Relaxed structures: Nb3Sb2Te5

In Nb3Sb2Te5, one Nb atom in 12 was replaced by Ti, Ta or W. All runs used one cell of 40 atoms, in which the atoms and the lattice relaxed.

Nb3Sb2Te5 (I-43m), relaxed in r2SCAN+D3(BJ)-ATM:
{"group": "I-43m", "cell": {"a": 9.85}, "sites": [["Nb", "12e", 0, 0, 0.3428], ["Sb", "8c", 0.1661, 0.1661, 0.1661], ["Te", "8c", 0.1631, 0.1631, 0.8369], ["Te", "12d", 0, 0.25, 0.5]]}

Nb3Sb2Te5 (I-43m), relaxed in HSE06:
{"group": "I-43m", "cell": {"a": 9.802}, "sites": [["Nb", "12e", 0, 0, 0.3432], ["Sb", "8c", 0.1666, 0.1666, 0.1666], ["Te", "8c", 0.1635, 0.1635, 0.8365], ["Te", "12d", 0, 0.25, 0.5]]}

Ti substituting for Nb in Nb3Sb2Te5 (I-43m), 1 in 12, relaxed in r2SCAN:
{"group": "Cmm2", "cell": {"a": 13.997, "b": 14.008, "c": 9.876}, "sites": [["Nb", "2a", 0, 0, 0.3437], ["Nb", "2b", 0, 0.5, 0.1567], ["Nb", "2b", 0, 0.5, 0.8422], ["Nb", "8f", 0.1712, 0.1713, 0.9999], ["Nb", "8f", 0.1715, 0.3286, 0.4993], ["Sb", "4d", 0.1658, 0, 0.1668], ["Sb", "4d", 0.1665, 0.5, 0.6667], ["Sb", "4e", 0, 0.1679, 0.8339], ["Sb", "4e", 0, 0.3337, 0.3337], ["Te", "4c", 0.25, 0.25, 0.2491], ["Te", "4c", 0.25, 0.25, 0.75], ["Te", "4d", 0.1614, 0, 0.836], ["Te", "4d", 0.1629, 0.5, 0.3368], ["Te", "4e", 0, 0.1628, 0.1631], ["Te", "4e", 0, 0.338, 0.6619], ["Te", "8f", 0.1252, 0.1253, 0.5018], ["Te", "8f", 0.1253, 0.3754, 0.9996], ["Ti", "2a", 0, 0, 0.6591]]}

Ti substituting for Nb in Nb3Sb2Te5 (I-43m), 1 in 12, relaxed in PBEsol:
{"group": "Cmm2", "cell": {"a": 13.827, "b": 13.833, "c": 9.758}, "sites": [["Nb", "2a", 0, 0, 0.3439], ["Nb", "2b", 0, 0.5, 0.1567], ["Nb", "2b", 0, 0.5, 0.8425], ["Nb", "8f", 0.1711, 0.1713, 0.9998], ["Nb", "8f", 0.1715, 0.3285, 0.4995], ["Sb", "4d", 0.1663, 0, 0.1671], ["Sb", "4d", 0.1668, 0.5, 0.6671], ["Sb", "4e", 0, 0.1672, 0.8325], ["Sb", "4e", 0, 0.3332, 0.3331], ["Te", "4c", 0.25, 0.25, 0.2491], ["Te", "4c", 0.25, 0.25, 0.75], ["Te", "4d", 0.161, 0, 0.8362], ["Te", "4d", 0.1624, 0.5, 0.3376], ["Te", "4e", 0, 0.1622, 0.1627], ["Te", "4e", 0, 0.3382, 0.6618], ["Te", "8f", 0.1251, 0.1251, 0.5023], ["Te", "8f", 0.1252, 0.3752, 0.9996], ["Ti", "2a", 0, 0, 0.6579]]}

Ti substituting for Nb in Nb3Sb2Te5 (I-43m), 1 in 12, relaxed in r2SCAN+D3(BJ)-ATM:
{"group": "Cmm2", "cell": {"a": 13.936, "b": 13.946, "c": 9.829}, "sites": [["Nb", "2a", 0, 0, 0.3437], ["Nb", "2b", 0, 0.5, 0.1567], ["Nb", "2b", 0, 0.5, 0.8422], ["Nb", "8f", 0.1712, 0.1713, 0.9998], ["Nb", "8f", 0.1715, 0.3286, 0.4993], ["Sb", "4d", 0.166, 0, 0.1669], ["Sb", "4d", 0.1666, 0.5, 0.6668], ["Sb", "4e", 0, 0.168, 0.8337], ["Sb", "4e", 0, 0.3336, 0.3336], ["Te", "4c", 0.25, 0.25, 0.2492], ["Te", "4c", 0.25, 0.25, 0.7499], ["Te", "4d", 0.1613, 0, 0.8359], ["Te", "4d", 0.1629, 0.5, 0.3368], ["Te", "4e", 0, 0.1627, 0.1629], ["Te", "4e", 0, 0.338, 0.6619], ["Te", "8f", 0.1251, 0.1252, 0.5019], ["Te", "8f", 0.1253, 0.3754, 0.9996], ["Ti", "2a", 0, 0, 0.6594]]}

Ta substituting for Nb in Nb3Sb2Te5 (I-43m), 1 in 12, relaxed in r2SCAN:
{"group": "Cmm2", "cell": {"a": 13.996, "b": 13.998, "c": 9.888}, "sites": [["Nb", "2a", 0, 0, 0.657], ["Nb", "2b", 0, 0.5, 0.1573], ["Nb", "2b", 0, 0.5, 0.8427], ["Nb", "8f", 0.1713, 0.1713, 0.0002], ["Nb", "8f", 0.1713, 0.3287, 0.4999], ["Sb", "4d", 0.1656, 0, 0.1662], ["Sb", "4d", 0.1658, 0.5, 0.6658], ["Sb", "4e", 0, 0.1658, 0.8342], ["Sb", "4e", 0, 0.3343, 0.3342], ["Ta", "2a", 0, 0, 0.3424], ["Te", "4c", 0.25, 0.25, 0.2501], ["Te", "4c", 0.25, 0.25, 0.7499], ["Te", "4d", 0.1632, 0.5, 0.3367], ["Te", "4d", 0.1632, 0, 0.8368], ["Te", "4e", 0, 0.1632, 0.1638], ["Te", "4e", 0, 0.3367, 0.6633], ["Te", "8f", 0.1248, 0.1248, 0.4995], ["Te", "8f", 0.125, 0.375, 0.0001]]}

Ta substituting for Nb in Nb3Sb2Te5 (I-43m), 1 in 12, relaxed in PBEsol:
{"group": "Cmm2", "cell": {"a": 13.825, "b": 13.828, "c": 9.771}, "sites": [["Nb", "2a", 0, 0, 0.6568], ["Nb", "2b", 0, 0.5, 0.157], ["Nb", "2b", 0, 0.5, 0.8429], ["Nb", "8f", 0.1715, 0.1715, 0.0002], ["Nb", "8f", 0.1715, 0.3286, 0.5], ["Sb", "4d", 0.1661, 0, 0.1665], ["Sb", "4d", 0.1663, 0.5, 0.6663], ["Sb", "4e", 0, 0.1663, 0.8337], ["Sb", "4e", 0, 0.334, 0.3338], ["Ta", "2a", 0, 0, 0.3426], ["Te", "4c", 0.25, 0.25, 0.2501], ["Te", "4c", 0.25, 0.25, 0.75], ["Te", "4d", 0.1627, 0, 0.8373], ["Te", "4d", 0.1628, 0.5, 0.3371], ["Te", "4e", 0, 0.163, 0.1631], ["Te", "4e", 0, 0.3373, 0.6627], ["Te", "8f", 0.1249, 0.125, 0.4997], ["Te", "8f", 0.125, 0.375, 0]]}

Ta substituting for Nb in Nb3Sb2Te5 (I-43m), 1 in 12, relaxed in r2SCAN+D3(BJ)-ATM:
{"group": "Cmm2", "cell": {"a": 13.931, "b": 13.934, "c": 9.842}, "sites": [["Nb", "2a", 0, 0, 0.657], ["Nb", "2b", 0, 0.5, 0.1572], ["Nb", "2b", 0, 0.5, 0.8427], ["Nb", "8f", 0.1713, 0.1714, 0.0002], ["Nb", "8f", 0.1714, 0.3287, 0.4999], ["Sb", "4d", 0.1658, 0, 0.1664], ["Sb", "4d", 0.1661, 0.5, 0.666], ["Sb", "4e", 0, 0.166, 0.834], ["Sb", "4e", 0, 0.3341, 0.334], ["Ta", "2a", 0, 0, 0.3425], ["Te", "4c", 0.25, 0.25, 0.2501], ["Te", "4c", 0.25, 0.25, 0.7499], ["Te", "4d", 0.1631, 0.5, 0.3368], ["Te", "4d", 0.1631, 0, 0.8369], ["Te", "4e", 0, 0.1632, 0.1636], ["Te", "4e", 0, 0.3369, 0.6631], ["Te", "8f", 0.1248, 0.1249, 0.4995], ["Te", "8f", 0.125, 0.375, 0.0001]]}

Ta substituting for Nb in Nb3Sb2Te5 (I-43m), 1 in 12, relaxed in HSE06:
{"group": "Cmm2", "cell": {"a": 13.864, "b": 13.866, "c": 9.798}, "sites": [["Nb", "2a", 0, 0, 0.6568], ["Nb", "2b", 0, 0.5, 0.1568], ["Nb", "2b", 0, 0.5, 0.8432], ["Nb", "8f", 0.1716, 0.3285, 0.5], ["Nb", "8f", 0.1716, 0.1716, 0.0001], ["Sb", "4d", 0.1664, 0.5, 0.6665], ["Sb", "4d", 0.1665, 0, 0.1666], ["Sb", "4e", 0, 0.1664, 0.8335], ["Sb", "4e", 0, 0.3337, 0.3336], ["Ta", "2a", 0, 0, 0.3429], ["Te", "4c", 0.25, 0.25, 0.2501], ["Te", "4c", 0.25, 0.25, 0.7499], ["Te", "4d", 0.1635, 0.5, 0.3364], ["Te", "4d", 0.1636, 0, 0.8364], ["Te", "4e", 0, 0.1637, 0.1637], ["Te", "4e", 0, 0.3364, 0.6636], ["Te", "8f", 0.1249, 0.125, 0.4997], ["Te", "8f", 0.125, 0.375, 0.0001]]}

W substituting for Nb in Nb3Sb2Te5 (I-43m), 1 in 12, relaxed in r2SCAN:
{"group": "Cmm2", "cell": {"a": 13.961, "b": 13.962, "c": 9.896}, "sites": [["Nb", "2a", 0, 0, 0.6544], ["Nb", "2b", 0, 0.5, 0.1565], ["Nb", "2b", 0, 0.5, 0.8434], ["Nb", "8f", 0.1711, 0.1711, 0.0008], ["Nb", "8f", 0.1712, 0.3288, 0.4995], ["Sb", "4d", 0.1645, 0, 0.1673], ["Sb", "4d", 0.1656, 0.5, 0.6662], ["Sb", "4e", 0, 0.1654, 0.8346], ["Sb", "4e", 0, 0.3344, 0.3341], ["Te", "4c", 0.25, 0.25, 0.2506], ["Te", "4c", 0.25, 0.25, 0.7482], ["Te", "4d", 0.1631, 0, 0.8365], ["Te", "4d", 0.1632, 0.5, 0.3364], ["Te", "4e", 0, 0.1613, 0.1653], ["Te", "4e", 0, 0.3366, 0.6641], ["Te", "8f", 0.1241, 0.1241, 0.4988], ["Te", "8f", 0.1252, 0.3746, 0.0002], ["W", "2a", 0, 0, 0.3415]]}

W substituting for Nb in Nb3Sb2Te5 (I-43m), 1 in 12, relaxed in PBEsol:
{"group": "Cmm2", "cell": {"a": 13.796, "b": 13.797, "c": 9.776}, "sites": [["Nb", "2a", 0, 0, 0.6539], ["Nb", "2b", 0, 0.5, 0.1565], ["Nb", "2b", 0, 0.5, 0.8437], ["Nb", "8f", 0.1712, 0.1712, 0.0007], ["Nb", "8f", 0.1715, 0.3285, 0.4996], ["Sb", "4d", 0.1652, 0, 0.1674], ["Sb", "4d", 0.1659, 0.5, 0.6664], ["Sb", "4e", 0, 0.1658, 0.8342], ["Sb", "4e", 0, 0.3341, 0.334], ["Te", "4c", 0.25, 0.25, 0.2503], ["Te", "4c", 0.25, 0.25, 0.7487], ["Te", "4d", 0.1628, 0.5, 0.3369], ["Te", "4d", 0.1628, 0, 0.8366], ["Te", "4e", 0, 0.1614, 0.1647], ["Te", "4e", 0, 0.3369, 0.6635], ["Te", "8f", 0.1244, 0.1244, 0.499], ["Te", "8f", 0.1252, 0.3748, 0.0002], ["W", "2a", 0, 0, 0.3422]]}

W substituting for Nb in Nb3Sb2Te5 (I-43m), 1 in 12, relaxed in r2SCAN+D3(BJ)-ATM:
{"group": "Cmm2", "cell": {"a": 13.897, "b": 13.898, "c": 9.851}, "sites": [["Nb", "2a", 0, 0, 0.6545], ["Nb", "2b", 0, 0.5, 0.1565], ["Nb", "2b", 0, 0.5, 0.8435], ["Nb", "8f", 0.1711, 0.1711, 0.0008], ["Nb", "8f", 0.1713, 0.3287, 0.4996], ["Sb", "4d", 0.1647, 0, 0.1673], ["Sb", "4d", 0.1658, 0.5, 0.6663], ["Sb", "4e", 0, 0.1656, 0.8345], ["Sb", "4e", 0, 0.3342, 0.3339], ["Te", "4c", 0.25, 0.25, 0.2506], ["Te", "4c", 0.25, 0.25, 0.7482], ["Te", "4d", 0.1631, 0, 0.8365], ["Te", "4d", 0.1632, 0.5, 0.3364], ["Te", "4e", 0, 0.1613, 0.1652], ["Te", "4e", 0, 0.3366, 0.6641], ["Te", "8f", 0.1242, 0.1242, 0.4989], ["Te", "8f", 0.1252, 0.3747, 0.0002], ["W", "2a", 0, 0, 0.3415]]}

W substituting for Nb in Nb3Sb2Te5 (I-43m), 1 in 12, relaxed in HSE06:
{"group": "Cmm2", "cell": {"a": 13.828, "b": 13.829, "c": 9.805}, "sites": [["Nb", "2a", 0, 0, 0.6544], ["Nb", "2b", 0, 0.5, 0.1564], ["Nb", "2b", 0, 0.5, 0.8436], ["Nb", "8f", 0.1712, 0.1712, 0.0009], ["Nb", "8f", 0.1716, 0.3285, 0.4995], ["Sb", "4d", 0.1657, 0, 0.168], ["Sb", "4d", 0.1664, 0.5, 0.6666], ["Sb", "4e", 0, 0.1663, 0.8338], ["Sb", "4e", 0, 0.3335, 0.3335], ["Te", "4c", 0.25, 0.25, 0.2504], ["Te", "4c", 0.25, 0.25, 0.7485], ["Te", "4d", 0.163, 0, 0.8367], ["Te", "4d", 0.1634, 0.5, 0.3365], ["Te", "4e", 0, 0.1612, 0.165], ["Te", "4e", 0, 0.3362, 0.664], ["Te", "8f", 0.1242, 0.1242, 0.499], ["Te", "8f", 0.1252, 0.3746, 0.0001], ["W", "2a", 0, 0, 0.3419]]}
